Relaxed structures: Ti3TaAl2N2

A uniaxial stress strained Ti3TaAl2N2 along [11-20]. Positive strain is tensile. The atoms and the rest of the lattice relaxed, so that the only stress is the imposed one.

Ti3TaAl2N2 (P-3m1), relaxed in r2SCAN (VASP):
{"group": "P-3m1", "cell": {"a": 2.971, "c": 27.723}, "sites": [["Al", "2d", "1/3", "2/3", 0.1232], ["Al", "2d", "1/3", "2/3", 0.6307], ["N", "1a", 0, 0, 0], ["N", "1b", 0, 0, 0.5], ["N", "2c", 0, 0, 0.2461], ["Ta", "2d", "1/3", "2/3", 0.4501], ["Ti", "2d", "1/3", "2/3", 0.2888], ["Ti", "2d", "1/3", "2/3", 0.796], ["Ti", "2d", "1/3", "2/3", 0.9577]]}

Ti3TaAl2N2 (P-3m1), relaxed in PBEsol (VASP):
{"group": "P-3m1", "cell": {"a": 2.96, "c": 27.53}, "sites": [["Al", "2d", "1/3", "2/3", 0.1232], ["Al", "2d", "1/3", "2/3", 0.6308], ["N", "1a", 0, 0, 0], ["N", "1b", 0, 0, 0.5], ["N", "2c", 0, 0, 0.2461], ["Ta", "2d", "1/3", "2/3", 0.4505], ["Ti", "2d", "1/3", "2/3", 0.2884], ["Ti", "2d", "1/3", "2/3", 0.7956], ["Ti", "2d", "1/3", "2/3", 0.9582]]}

Ti3TaAl2N2 (P-3m1), -0.5% uniaxial strain along [11-20], relaxed in r2SCAN (VASP):
{"group": "C2/m", "cell": {"a": 5.152, "b": 2.956, "c": 27.757, "beta": 90.01}, "sites": [["Al", "4i", 0.165, 0.5, 0.6307], ["Al", "4i", 0.1656, 0.5, 0.1232], ["N", "2a", 0, 0, 0], ["N", "2c", 0, 0, 0.5], ["N", "4i", 0.0003, 0, 0.2461], ["Ta", "4i", 0.1673, 0.5, 0.4501], ["Ti", "4i", 0.1665, 0.5, 0.7961], ["Ti", "4i", 0.1667, 0.5, 0.9577], ["Ti", "4i", 0.1671, 0.5, 0.2888]]}

Ti3TaAl2N2 (P-3m1), -0.5% uniaxial strain along [11-20], relaxed in PBEsol (VASP):
{"group": "C2/m", "cell": {"a": 5.132, "b": 2.945, "c": 27.564, "beta": 90.01}, "sites": [["Al", "4i", 0.165, 0.5, 0.6308], ["Al", "4i", 0.1655, 0.5, 0.1232], ["N", "2a", 0, 0, 0], ["N", "2c", 0, 0, 0.5], ["N", "4i", 0.0002, 0, 0.2461], ["Ta", "4i", 0.1674, 0.5, 0.4504], ["Ti", "4i", 0.1667, 0.5, 0.7957], ["Ti", "4i", 0.1669, 0.5, 0.9581], ["Ti", "4i", 0.1671, 0.5, 0.2884]]}

Ti3TaAl2N2 (P-3m1), -1% uniaxial strain along [11-20], relaxed in r2SCAN (VASP):
{"group": "C2/m", "cell": {"a": 5.157, "b": 2.941, "c": 27.79, "beta": 90.02}, "sites": [["Al", "4i", 0.1634, 0.5, 0.6307], ["Al", "4i", 0.1645, 0.5, 0.1232], ["N", "2a", 0, 0, 0], ["N", "2c", 0, 0, 0.5], ["N", "4i", 0.0006, 0, 0.2461], ["Ta", "4i", 0.1681, 0.5, 0.45], ["Ti", "4i", 0.1664, 0.5, 0.7961], ["Ti", "4i", 0.1668, 0.5, 0.9577], ["Ti", "4i", 0.1675, 0.5, 0.2888]]}

Ti3TaAl2N2 (P-3m1), -1% uniaxial strain along [11-20], relaxed in PBEsol (VASP):
{"group": "C2/m", "cell": {"a": 5.138, "b": 2.93, "c": 27.598, "beta": 90.02}, "sites": [["Al", "4i", 0.1634, 0.5, 0.6308], ["Al", "4i", 0.1643, 0.5, 0.1232], ["N", "2a", 0, 0, 0], ["N", "2c", 0, 0, 0.5], ["N", "4i", 0.0005, 0, 0.2461], ["Ta", "4i", 0.1681, 0.5, 0.4504], ["Ti", "4i", 0.1667, 0.5, 0.7957], ["Ti", "4i", 0.1671, 0.5, 0.9581], ["Ti", "4i", 0.1676, 0.5, 0.2884]]}

Ti3TaAl2N2 (P-3m1), -1.5% uniaxial strain along [11-20], relaxed in r2SCAN (VASP):
{"group": "C2/m", "cell": {"a": 5.163, "b": 2.926, "c": 27.822, "beta": 90.03}, "sites": [["Al", "4i", 0.1617, 0.5, 0.6307], ["Al", "4i", 0.1633, 0.5, 0.1232], ["N", "2a", 0, 0, 0], ["N", "2c", 0, 0, 0.5], ["N", "4i", 0.0008, 0, 0.2461], ["Ta", "4i", 0.1688, 0.5, 0.45], ["Ti", "4i", 0.1663, 0.5, 0.7961], ["Ti", "4i", 0.1669, 0.5, 0.9577], ["Ti", "4i", 0.1679, 0.5, 0.2888]]}

Ti3TaAl2N2 (P-3m1), -1.5% uniaxial strain along [11-20], relaxed in PBEsol (VASP):
{"group": "C2/m", "cell": {"a": 5.144, "b": 2.915, "c": 27.631, "beta": 90.03}, "sites": [["Al", "4i", 0.1617, 0.5, 0.6309], ["Al", "4i", 0.163, 0.5, 0.1232], ["N", "2a", 0, 0, 0], ["N", "2c", 0, 0, 0.5], ["N", "4i", 0.0007, 0, 0.2461], ["Ta", "4i", 0.1689, 0.5, 0.4504], ["Ti", "4i", 0.1668, 0.5, 0.7957], ["Ti", "4i", 0.1673, 0.5, 0.9581], ["Ti", "4i", 0.1682, 0.5, 0.2884]]}

Ti3TaAl2N2 (P-3m1), -1.5% uniaxial strain along [11-20], other dimensions held, relaxed in r2SCAN (VASP):
{"group": "C2/m", "cell": {"a": 5.146, "b": 2.926, "c": 27.723, "beta": 90.0}, "sites": [["Al", "4i", 0.1625, 0.5, 0.8691], ["Al", "4i", 0.1638, 0.5, 0.3769], ["N", "2a", 0, 0, 0], ["N", "2c", 0, 0, 0.5], ["N", "4i", 0.0007, 0, 0.254], ["Ta", "4i", 0.1685, 0.5, 0.0501], ["Ti", "4i", 0.1664, 0.5, 0.7037], ["Ti", "4i", 0.1669, 0.5, 0.5424], ["Ti", "4i", 0.1677, 0.5, 0.2112]]}

Ti3TaAl2N2 (P-3m1), -1.5% uniaxial strain along [11-20], other dimensions held, relaxed in PBEsol (VASP):
{"group": "C2/m", "cell": {"a": 5.126, "b": 2.915, "c": 27.53, "beta": 90.0}, "sites": [["Al", "4i", 0.1625, 0.5, 0.869], ["Al", "4i", 0.1636, 0.5, 0.3769], ["N", "2a", 0, 0, 0], ["N", "2c", 0, 0, 0.5], ["N", "4i", 0.0006, 0, 0.254], ["Ta", "4i", 0.1686, 0.5, 0.0498], ["Ti", "4i", 0.1667, 0.5, 0.7041], ["Ti", "4i", 0.1672, 0.5, 0.542], ["Ti", "4i", 0.1679, 0.5, 0.2116]]}
